Cubic Cs2CuIrCl6 from first principles

Cs2CuIrCl6 was modelled from Cs2AgIrCl6 (Fm-3m) by replacing Ag by Cu.

How was it computed?
HSE06: hybrid DFT (VASP), gave the structure
r2SCAN: meta-GGA DFT (VASP), relaxed for itself
SevenNet-l3i5: machine-learned potential, relaxed for itself

Computing times, on virtual CPUs of a shared Intel Xeon server
Method | k-points | One run
HSE06 (VASP) | 2×2×2 | 5.3 min on 2 CPUs
r2SCAN (VASP) | 6×6×6 | 6.8 min on 2 CPUs
r2SCAN0 (VASP) | 3×3×3 | 2.2 min on 16 CPUs
SevenNet-l3i5 | n/a | under 1 s on 1 CPU
One run is the wall time to compute the 10-atom cell from scratch, at fixed geometry with those k-points, plus any analysis of its bands, orbitals and charges, which differs between methods. Semilocal runs correct the energies, forces and stresses of HSE06 (VASP) for a coarse k-mesh, and a single run's time leaves them out.

A machine-learned potential finds that this structure, once disturbed, distorts and gains at least 50 meV per atom. Spin-orbit coupling is left out of the properties listed below, though the crystal holds Ir. The HSE06 k-mesh is coarse, which can put its gap about 0.05 eV off.

Where are the atoms?
The crystal is cubic (Fm-3m). Its primitive cell in POSCAR format:
Cs2CuIrCl6
1.0
0 5.0159 5.0159
5.0159 0 5.0159
5.0159 5.0159 0
Cl Cu Cs Ir
6 1 2 1
Direct
0.7378 0.2622 0.2622
0.2622 0.7378 0.7378
0.2622 0.7378 0.2622
0.7378 0.2622 0.7378
0.2622 0.2622 0.7378
0.7378 0.7378 0.2622
0 0 0
0.25 0.25 0.25
0.75 0.75 0.75
0.5 0.5 0.5

What is known of its stability?
At 0 K, SevenNet-l3i5 finds it unstable against strain.

What does the calculation predict?
Band gap (eV): HSE06 gives 2.05, r2SCAN gives 0.80
Formation energy (eV/atom): HSE06 gives −1.213, r2SCAN gives −1.297, SevenNet-l3i5 gives −1.058
Volume per atom (Å³): HSE06 gives 25.24, r2SCAN gives 24.55, SevenNet-l3i5 gives 25.42
Harmonic-mean electron mass (m_e): HSE06 gives 0.390, r2SCAN gives 0.403

In HSE06 the gap is direct; the valence edge is mainly Ir d and Cl p; the conduction edge is mainly Ir d and Cu s. r2SCAN0 typically makes a semiconductor's gap 0.7 eV too wide. The hybrid r2SCAN0 in the program VASP disagrees on the band gap, giving 3.12 eV. Local-orbital LDA in the program SIESTA disagrees on the band gap, giving 0.21 eV.